Relaxed structures: ScBiO3

In ScBiO3, every Bi atom was replaced by Y, In or Sb. Each began in the structure of ScBiO3, and the atoms and the lattice relaxed within its symmetry.

ScInO3 (R3c), held on the lattice of ScBiO3, relaxed in r2SCAN (VASP):
{"group": "R3c", "cell": {"a": 5.759, "c": 14.422}, "sites": [["In", "6a", 0, 0, 0.4939], ["O", "18b", 0.0119, 0.303, 0.8827], ["Sc", "6a", 0, 0, 0.2795]]}

ScInO3 (R3c), held on the lattice of ScBiO3, relaxed in PBEsol (GPAW):
{"group": "R3c", "cell": {"a": 5.716, "c": 14.297}, "sites": [["In", "6a", 0, 0, 0.4944], ["O", "18b", 0.0139, 0.3038, 0.8825], ["Sc", "6a", 0, 0, 0.2796]]}
